Relaxed structures: Ag2In

The outermost plane of In on both faces of a (101) film of Ag2In was replaced by Sn, Au or Bi. The film has 24 atoms in its cell. They relaxed, at the in-plane lattice that an earlier step gave it.

A (101) film of Ag2In, about 8 Å thick ({610} on the underlying cubic axes), relaxed in PBEsol:
24
Lattice="12.9854 0.0001 0 -0.6679 4.111 0 0 0 20.8499" pbc="T T F"
In 8.529 3.495 6.706
In 4.528 2.845 6.859
Ag 6.905 1.122 7.086
Ag 2.832 0.46 7.496
Ag 0.418 2.178 7.841
Ag 11.005 3.898 8.146
Ag 9.284 1.508 8.659
Ag 6.754 3.207 9.063
Ag 5.135 0.834 9.271
In 2.74 2.555 9.456
Ag 1.04 0.169 9.788
In 11.714 1.903 10.163
In 9.1 3.588 10.687
Ag 7.456 1.211 11.062
In 5.089 2.937 11.394
Ag 3.362 0.546 11.579
Ag 1.074 2.284 11.787
Ag 11.53 3.983 12.191
Ag 9.809 1.594 12.704
Ag 7.411 3.314 13.008
Ag 5.664 0.92 13.354
Ag 1.592 0.259 13.764
In 3.3 2.646 13.991
In 12.285 1.996 14.144

A (101) film of Ag2In, about 8 Å thick ({610} on the underlying cubic axes), relaxed in r2SCAN:
24
Lattice="12.9854 0.0001 0 -0.6679 4.111 0 0 0 20.8499" pbc="T T F"
In 8.538 3.497 6.599
In 4.495 2.84 6.742
Ag 6.887 1.119 6.997
Ag 2.827 0.459 7.395
Ag 0.407 2.176 7.757
Ag 11.011 3.899 8.056
Ag 9.257 1.504 8.627
Ag 6.766 3.209 9.036
Ag 5.142 0.835 9.24
In 2.75 2.556 9.42
Ag 1.052 0.171 9.74
In 11.703 1.901 10.144
In 9.111 3.59 10.706
Ag 7.445 1.21 11.109
In 5.079 2.935 11.43
Ag 3.355 0.545 11.61
Ag 1.063 2.282 11.814
Ag 11.557 3.987 12.223
Ag 9.803 1.593 12.794
Ag 7.422 3.316 13.093
Ag 5.67 0.921 13.455
Ag 1.61 0.262 13.853
In 3.334 2.651 14.108
In 12.276 1.995 14.251

A (101) film of Ag2In, about 8 Å thick ({610} on the underlying cubic axes), with Sn for the outermost In, relaxed in PBEsol:
24
Lattice="12.9854 0.0001 0 -0.6679 4.111 0 0 0 20.4391" pbc="T T F"
Sn 8.553 3.499 6.445
Sn 4.604 2.858 6.783
Ag 6.96 1.131 6.903
Ag 2.772 0.45 7.307
Ag 0.373 2.17 7.612
Ag 10.991 3.896 7.911
Ag 9.322 1.515 8.442
Ag 6.818 3.218 8.851
Ag 5.129 0.833 9.066
In 2.696 2.548 9.285
Ag 1.018 0.165 9.547
In 11.708 1.902 9.968
In 9.106 3.589 10.471
Ag 7.479 1.215 10.892
In 5.133 2.944 11.155
Ag 3.367 0.547 11.373
Ag 1.01 2.274 11.588
Ag 11.492 3.977 11.997
Ag 9.823 1.596 12.529
Ag 7.456 3.321 12.827
Ag 5.725 0.93 13.132
Ag 1.536 0.25 13.536
Sn 3.225 2.634 13.656
Sn 12.261 1.992 13.994

A (101) film of Ag2In, about 8 Å thick ({610} on the underlying cubic axes), with Sn for the outermost In, relaxed in r2SCAN:
24
Lattice="12.9854 0.0001 0 -0.6679 4.111 0 0 0 20.4391" pbc="T T F"
Sn 8.583 3.504 6.346
Sn 4.559 2.851 6.717
Ag 6.953 1.13 6.818
Ag 2.742 0.446 7.212
Ag 0.367 2.169 7.539
Ag 11.015 3.899 7.814
Ag 9.317 1.514 8.394
Ag 6.828 3.219 8.803
Ag 5.122 0.832 9.032
In 2.702 2.549 9.27
Ag 1.026 0.167 9.523
In 11.703 1.902 9.964
In 9.111 3.59 10.475
Ag 7.471 1.214 10.916
In 5.126 2.943 11.169
Ag 3.375 0.548 11.407
Ag 1.001 2.272 11.636
Ag 11.497 3.978 12.045
Ag 9.799 1.592 12.625
Ag 7.462 3.322 12.9
Ag 5.755 0.935 13.227
Ag 1.544 0.251 13.621
Sn 3.27 2.641 13.722
Sn 12.231 1.987 14.093

A (101) film of Ag2In, about 8 Å thick ({610} on the underlying cubic axes), with Au for the outermost In, relaxed in PBEsol:
24
Lattice="12.9854 0.0001 0 -0.6679 4.111 0 0 0 20.4391" pbc="T T F"
Au 8.366 3.469 6.739
Ag 6.818 1.108 6.916
Au 4.604 2.858 7.222
Ag 2.94 0.478 7.29
Ag 0.407 2.176 7.55
Ag 10.938 3.887 7.84
Ag 9.241 1.501 8.49
Ag 6.846 3.222 8.971
Ag 5.217 0.848 9.199
In 2.691 2.547 9.205
Ag 0.98 0.159 9.476
In 11.666 1.895 9.824
In 9.148 3.596 10.615
Ag 7.517 1.221 10.963
Ag 3.28 0.533 11.241
In 5.138 2.945 11.234
Ag 0.983 2.269 11.468
Ag 11.573 3.99 11.949
Ag 9.876 1.605 12.599
Ag 7.422 3.316 12.889
Ag 5.557 0.903 13.149
Au 3.225 2.634 13.217
Ag 1.679 0.273 13.523
Au 12.448 2.022 13.7

A (101) film of Ag2In, about 8 Å thick ({610} on the underlying cubic axes), with Au for the outermost In, relaxed in r2SCAN:
24
Lattice="12.9854 0.0001 0 -0.6679 4.111 0 0 0 20.4391" pbc="T T F"
Au 8.371 3.47 6.639
Ag 6.797 1.104 6.814
Ag 2.904 0.472 7.207
Au 4.579 2.854 7.154
Ag 0.402 2.175 7.475
Ag 10.969 3.892 7.72
Ag 9.246 1.502 8.429
Ag 6.866 3.225 8.932
Ag 5.224 0.849 9.174
In 2.691 2.547 9.188
Ag 0.977 0.159 9.461
In 11.653 1.893 9.795
In 9.161 3.598 10.644
Ag 7.52 1.222 10.978
Ag 3.272 0.532 11.265
In 5.137 2.944 11.251
Ag 0.963 2.266 11.507
Ag 11.569 3.989 12.01
Ag 9.845 1.6 12.719
Ag 7.427 3.316 12.964
Ag 5.592 0.909 13.232
Au 3.249 2.638 13.286
Ag 1.7 0.276 13.625
Au 12.443 2.022 13.8

A (101) film of Ag2In, about 8 Å thick ({610} on the underlying cubic axes), with Bi for the outermost In, relaxed in PBEsol:
24
Lattice="12.9854 0.0001 0 -0.6679 4.111 0 0 0 20.4391" pbc="T T F"
Bi 8.645 3.514 6.369
Bi 4.534 2.847 6.701
Ag 6.974 1.133 6.917
Ag 2.67 0.434 7.364
Ag 0.386 2.172 7.672
Ag 11.068 3.908 7.924
Ag 9.343 1.518 8.441
Ag 6.81 3.216 8.805
Ag 5.102 0.829 9.062
In 2.695 2.548 9.312
Ag 1.011 0.164 9.652
In 11.711 1.903 9.993
In 9.103 3.589 10.446
Ag 7.485 1.216 10.787
In 5.133 2.944 11.127
Ag 3.394 0.551 11.377
Ag 1.019 2.275 11.635
Ag 11.471 3.974 11.998
Ag 9.746 1.583 12.515
Ag 7.443 3.319 12.767
Ag 5.827 0.947 13.075
Ag 1.523 0.247 13.522
Bi 3.294 2.645 13.738
Bi 12.169 1.977 14.07

A (101) film of Ag2In, about 8 Å thick ({610} on the underlying cubic axes), with Bi for the outermost In, relaxed in r2SCAN:
24
Lattice="12.9854 0.0001 0 -0.6679 4.111 0 0 0 20.4391" pbc="T T F"
Bi 8.658 3.517 6.242
Bi 4.483 2.838 6.64
Ag 6.962 1.131 6.824
Ag 2.627 0.427 7.282
Ag 0.366 2.169 7.607
Ag 11.075 3.909 7.809
Ag 9.339 1.517 8.385
Ag 6.837 3.221 8.761
Ag 5.112 0.831 9.043
In 2.695 2.548 9.291
Ag 1.004 0.163 9.637
In 11.698 1.901 9.976
In 9.116 3.591 10.463
Ag 7.492 1.217 10.802
In 5.133 2.944 11.148
Ag 3.385 0.55 11.396
Ag 0.992 2.271 11.678
Ag 11.475 3.974 12.054
Ag 9.739 1.582 12.63
Ag 7.463 3.322 12.832
Ag 5.87 0.954 13.157
Ag 1.534 0.249 13.615
Bi 3.345 2.653 13.799
Bi 12.156 1.975 14.197
